Relaxed structures: InGaSb2

Films of InGaSb2 with (11-20) faces were cut to different thicknesses. Each has the bulk's composition, and bare surfaces. Indices refer to the conventional cell of the ordered crystal (R3m). On the cubic axes of the simpler crystal in which Ga and In aren't told apart, (11-20) is of the type {110}. The in-plane lattice was held at the bulk's, and all atoms relaxed.

The (11-20) surface of InGaSb2 (R3m), 4.4 Å film, relaxed in LDA (GPAW):
8
Lattice="7.6524 -0.0014 0 -2.5387 7.2018 0 0 0 15.2129" pbc="T T F"
Sb 0.994 4.591 6.111
Sb 6.266 1.09 6.308
Ga -1.055 3.491 7.286
In 1.474 7.03 7.335
In 2.744 3.429 7.878
Ga -2.324 7.092 7.927
Sb 4.996 4.691 8.905
Sb 2.264 0.99 9.102

The (11-20) surface of InGaSb2 (R3m), 6.6 Å film, relaxed in LDA (GPAW):
12
Lattice="7.6524 -0.0014 0 -2.5387 7.2018 0 0 0 17.4258" pbc="T T F"
Sb 1.215 4.394 6.16
Sb 6.516 0.948 6.328
In 1.49 7.047 6.9
Ga -1.06 3.472 7.033
Ga 7.388 0.19 8.713
Sb 2.275 0.994 8.713
In 2.271 3.802 8.713
Sb 4.974 4.694 8.713
Ga -1.06 3.472 10.393
In 1.49 7.047 10.526
Sb 6.516 0.948 11.098
Sb 1.215 4.394 11.265

The (11-20) surface of InGaSb2 (R3m), 8.9 Å film, relaxed in LDA (GPAW):
16
Lattice="7.6524 -0.0014 0 -2.5387 7.2018 0 0 0 19.6387" pbc="T T F"
Sb 1.191 4.422 6.049
Sb 6.514 0.935 6.383
In 1.527 6.987 7.035
Ga -0.99 3.454 7.092
In 2.41 3.713 8.473
Ga 7.509 0.097 8.676
Sb 2.343 0.956 8.836
Sb 5.046 4.636 8.765
Sb 1.074 4.557 10.803
Sb 6.316 1.036 10.874
Ga 6.24 3.698 10.962
In 3.679 0.112 11.165
Ga -2.259 7.055 12.546
In 2.797 3.386 12.603
Sb 5.245 4.536 13.256
Sb 2.46 0.821 13.589
